Relaxed structures: In2S3

In In2S3, a fraction x of the In atoms was replaced by Al. Every composition used one cell of 10 atoms with 4 of these sites, and the atoms and the lattice relaxed.

In2S3 (I41md), relaxed in HSE06 (our DFT code):
{"group": "I4_1md", "cell": {"a": 7.315, "c": 11.665}, "sites": [["In", "8b", 0, 0.2356, 0.7501], ["S", "4a", 0, 0, 0.378], ["S", "8b", 0, 0.2533, 0.9622]]}

In2S3 (I41md), relaxed in AM05 (SIESTA):
{"group": "I4_1md", "cell": {"a": 7.315, "c": 11.606}, "sites": [["In", "8b", 0, 0.2364, 0.7497], ["S", "4a", 0, 0, 0.3734], ["S", "8b", 0, 0.2491, 0.9648]]}

AlIn3S6 (Cm), relaxed in PBEsol (our DFT code):
{"group": "Cm", "cell": {"a": 12.828, "b": 7.221, "c": 6.985, "beta": 118.86}, "sites": [["Al", "2a", 0.4974, 0.5, 0.2149], ["In", "2a", 0.4986, 0.5, 0.7544], ["In", "4b", 0.2529, 0.2608, 0.267], ["S", "2a", 0.1172, 0, 0.5735], ["S", "2a", 0.2777, 0.5, 0.5492], ["S", "2a", 0.2966, 0.5, 0.0503], ["S", "2a", 0.385, 0, 0.3867], ["S", "4b", 0.0333, 0.2439, 0.041]]}

AlIn3S6 (Cm), relaxed in r2SCAN (our DFT code):
{"group": "Cm", "cell": {"a": 12.929, "b": 7.281, "c": 7.048, "beta": 119.1}, "sites": [["Al", "2a", 0.4973, 0.5, 0.2143], ["In", "2a", 0.4986, 0.5, 0.7551], ["In", "4b", 0.2532, 0.2613, 0.2668], ["S", "2a", 0.1142, 0, 0.5713], ["S", "2a", 0.2787, 0.5, 0.5467], ["S", "2a", 0.2979, 0.5, 0.0542], ["S", "2a", 0.3833, 0, 0.3846], ["S", "4b", 0.0343, 0.2407, 0.0426]]}

AlInS3 (Cc), relaxed in HSE06 (our DFT code):
{"group": "Cc", "cell": {"a": 10.033, "b": 9.841, "c": 7.161, "beta": 129.16}, "sites": [["Al", "4a", 0.2594, 0.4807, 0.4989], ["In", "4a", 0.4887, 0.2444, 0.498], ["S", "4a", 0.0247, 0.3954, 0.759], ["S", "4a", 0.2141, 0.2498, 0.4435], ["S", "4a", 0.4406, 0.498, 0.4055]]}

AlInS3 (Cc), relaxed in PBEsol (our DFT code):
{"group": "Cc", "cell": {"a": 9.962, "b": 9.715, "c": 7.085, "beta": 129.2}, "sites": [["Al", "4a", 0.2596, 0.4798, 0.4999], ["In", "4a", 0.488, 0.2416, 0.4975], ["S", "4a", 0.0211, 0.3967, 0.7491], ["S", "4a", 0.2138, 0.2456, 0.4479], ["S", "4a", 0.4449, 0.4991, 0.4107]]}

AlInS3 (Cc), relaxed in r2SCAN (our DFT code):
{"group": "Cc", "cell": {"a": 10.045, "b": 9.811, "c": 7.154, "beta": 129.5}, "sites": [["Al", "4a", 0.2603, 0.4803, 0.4998], ["In", "4a", 0.4872, 0.2426, 0.4963], ["S", "4a", 0.0241, 0.3955, 0.7553], ["S", "4a", 0.214, 0.2486, 0.4454], ["S", "4a", 0.442, 0.4982, 0.4082]]}

AlInS3 (Cc), relaxed in AM05 (SIESTA):
{"group": "Cc", "cell": {"a": 10.032, "b": 9.82, "c": 7.122, "beta": 129.33}, "sites": [["Al", "4a", 0.2592, 0.4805, 0.4992], ["In", "4a", 0.4877, 0.2421, 0.4967], ["S", "4a", 0.0211, 0.3953, 0.7476], ["S", "4a", 0.2142, 0.2469, 0.4495], ["S", "4a", 0.4453, 0.4991, 0.4119]]}

Al3InS6 (Cm), relaxed in HSE06 (our DFT code):
{"group": "Cm", "cell": {"a": 12.604, "b": 6.771, "c": 7.017, "beta": 120.53}, "sites": [["Al", "2a", 0.4955, 0.5, 0.7716], ["Al", "4b", 0.2518, 0.2275, 0.7414], ["In", "2a", 0.4952, 0.5, 0.2411], ["S", "2a", 0.1403, 0.5, 0.6402], ["S", "2a", 0.2047, 0, 0.9347], ["S", "2a", 0.2239, 0, 0.4745], ["S", "2a", 0.3719, 0.5, 0.4101], ["S", "4b", 0.4601, 0.2465, 0.95]]}

Al3InS6 (Cm), relaxed in PBEsol (our DFT code):
{"group": "Cm", "cell": {"a": 12.468, "b": 6.731, "c": 6.946, "beta": 120.57}, "sites": [["Al", "2a", 0.4956, 0.5, 0.7724], ["Al", "4b", 0.252, 0.2277, 0.74], ["In", "2a", 0.4943, 0.5, 0.2424], ["S", "2a", 0.1365, 0.5, 0.6361], ["S", "2a", 0.2069, 0, 0.9398], ["S", "2a", 0.2258, 0, 0.4702], ["S", "2a", 0.3663, 0.5, 0.4069], ["S", "4b", 0.4628, 0.2424, 0.9536]]}

Al2S3 (I41md), relaxed in AM05 (SIESTA):
{"group": "I4_1md", "cell": {"a": 6.746, "c": 10.535}, "sites": [["Al", "8b", 0, 0.2301, 0.7478], ["S", "4a", 0, 0, 0.3772], ["S", "8b", 0, 0.2489, 0.9649]]}
